Relaxed structures: Pt4Zn3Al

In Pt4Zn3Al, a fraction x of the Zn atoms was replaced by Cd. Every composition used one cell of 16 atoms with 6 of these sites, and the atoms and the lattice relaxed.

Pt4Zn3Al (Fmmm), relaxed in r2SCAN:
{"group": "Fmmm", "cell": {"a": 5.691, "b": 5.694, "c": 14.004}, "sites": [["Al", "4b", 0, 0, 0.5], ["Pt", "16j", 0.25, 0.25, 0.1221], ["Zn", "4a", 0, 0, 0], ["Zn", "8i", 0, 0, 0.2483]]}

Pt4Zn3Al (Fmmm), relaxed in PBEsol:
{"group": "Fmmm", "cell": {"a": 5.656, "b": 5.66, "c": 14.005}, "sites": [["Al", "4b", 0, 0, 0.5], ["Pt", "16j", 0.25, 0.25, 0.1225], ["Zn", "4a", 0, 0, 0], ["Zn", "8i", 0, 0, 0.2485]]}

Pt4Zn3Al (Fmmm), relaxed in HSE06:
{"group": "Fmmm", "cell": {"a": 5.702, "b": 5.708, "c": 14.022}, "sites": [["Al", "4b", 0, 0, 0.5], ["Pt", "16j", 0.25, 0.25, 0.1214], ["Zn", "4a", 0, 0, 0], ["Zn", "8i", 0, 0, 0.2484]]}

Pt4Zn2CdAl (Amm2), relaxed in PBEsol:
{"group": "Amm2", "cell": {"a": 5.72, "b": 5.737, "c": 14.384}, "sites": [["Al", "2a", 0, 0, 0.5019], ["Al", "2b", 0.5, 0, 0.9981], ["Cd", "2a", 0, 0, 0.998], ["Cd", "2b", 0.5, 0, 0.7511], ["Pt", "8f", 0.2507, 0.2494, 0.6223], ["Pt", "8f", 0.2508, 0.2398, 0.3775], ["Zn", "2a", 0, 0, 0.2462], ["Zn", "2a", 0, 0, 0.7539], ["Zn", "2b", 0.5, 0, 0.2497], ["Zn", "2b", 0.5, 0, 0.5019]]}

Pt4Zn2CdAl (Amm2), relaxed in HSE06:
{"group": "Amm2", "cell": {"a": 5.774, "b": 5.79, "c": 14.376}, "sites": [["Al", "2a", 0, 0, 0.5019], ["Al", "2b", 0.5, 0, 0.9982], ["Cd", "2a", 0, 0, 0.998], ["Cd", "2b", 0.5, 0, 0.751], ["Pt", "8f", 0.2509, 0.2492, 0.6213], ["Pt", "8f", 0.2511, 0.2396, 0.3785], ["Zn", "2a", 0, 0, 0.2461], ["Zn", "2a", 0, 0, 0.7541], ["Zn", "2b", 0.5, 0, 0.2498], ["Zn", "2b", 0.5, 0, 0.5019]]}

Pt4ZnCd2Al (Fmm2), relaxed in r2SCAN:
{"group": "Fmm2", "cell": {"a": 5.826, "b": 5.831, "c": 14.779}, "sites": [["Al", "4a", 0, 0, 0.5002], ["Cd", "4a", 0, 0, 0.0001], ["Cd", "4a", 0, 0, 0.7512], ["Pt", "8b", 0.25, 0.25, 0.1224], ["Pt", "8b", 0.25, 0.25, 0.3782], ["Zn", "4a", 0, 0, 0.2472]]}

Pt4ZnCd2Al (Fmm2), relaxed in PBEsol:
{"group": "Fmm2", "cell": {"a": 5.776, "b": 5.779, "c": 14.792}, "sites": [["Al", "4a", 0, 0, 0.5003], ["Cd", "4a", 0, 0, 0.0001], ["Cd", "4a", 0, 0, 0.7511], ["Pt", "8b", 0.25, 0.25, 0.1228], ["Pt", "8b", 0.25, 0.25, 0.3777], ["Zn", "4a", 0, 0, 0.2475]]}

Pt4ZnCd2Al (Fmm2), relaxed in HSE06:
{"group": "Fmm2", "cell": {"a": 5.837, "b": 5.84, "c": 14.758}, "sites": [["Al", "4a", 0, 0, 0.5003], ["Cd", "4a", 0, 0, 0.0001], ["Cd", "4a", 0, 0, 0.7513], ["Pt", "8b", 0.25, 0.25, 0.1218], ["Pt", "8b", 0.25, 0.25, 0.3787], ["Zn", "4a", 0, 0, 0.2473]]}

Pt8ZnCd5Al2 (Amm2), relaxed in PBEsol:
{"group": "Amm2", "cell": {"a": 5.818, "b": 5.819, "c": 14.889}, "sites": [["Al", "2a", 0, 0, 0.4976], ["Al", "2b", 0.5, 0, 0.0022], ["Cd", "2a", 0, 0, 0.0017], ["Cd", "2a", 0, 0, 0.2486], ["Cd", "2b", 0.5, 0, 0.2508], ["Cd", "2b", 0.5, 0, 0.4982], ["Cd", "2b", 0.5, 0, 0.7489], ["Pt", "8f", 0.2467, 0.2447, 0.6198], ["Pt", "8f", 0.2468, 0.2458, 0.8799], ["Zn", "2a", 0, 0, 0.7531]]}

Pt8ZnCd5Al2 (Amm2), relaxed in HSE06:
{"group": "Amm2", "cell": {"a": 5.877, "b": 5.879, "c": 14.871}, "sites": [["Al", "2a", 0, 0, 0.4977], ["Al", "2b", 0.5, 0, 0.0021], ["Cd", "2a", 0, 0, 0.0019], ["Cd", "2a", 0, 0, 0.2484], ["Cd", "2b", 0.5, 0, 0.251], ["Cd", "2b", 0.5, 0, 0.498], ["Cd", "2b", 0.5, 0, 0.7489], ["Pt", "8f", 0.2467, 0.2458, 0.8809], ["Pt", "8f", 0.2469, 0.2446, 0.6188], ["Zn", "2a", 0, 0, 0.7532]]}

Pt4Cd3Al (Fmmm), relaxed in r2SCAN:
{"group": "Fmmm", "cell": {"a": 5.903, "b": 5.906, "c": 15.018}, "sites": [["Al", "4b", 0, 0, 0.5], ["Cd", "4a", 0, 0, 0], ["Cd", "8i", 0, 0, 0.2486], ["Pt", "16j", 0.25, 0.25, 0.1168]]}

Pt4Cd3Al (Fmmm), relaxed in PBEsol:
{"group": "Fmmm", "cell": {"a": 5.849, "b": 5.852, "c": 15.015}, "sites": [["Al", "4b", 0, 0, 0.5], ["Cd", "4a", 0, 0, 0], ["Cd", "8i", 0, 0, 0.2487], ["Pt", "16j", 0.25, 0.25, 0.1174]]}

Pt4Cd3Al (Fmmm), relaxed in HSE06:
{"group": "Fmmm", "cell": {"a": 5.911, "b": 5.913, "c": 14.989}, "sites": [["Al", "4b", 0, 0, 0.5], ["Cd", "4a", 0, 0, 0], ["Cd", "8i", 0, 0, 0.2486], ["Pt", "16j", 0.25, 0.25, 0.1164]]}
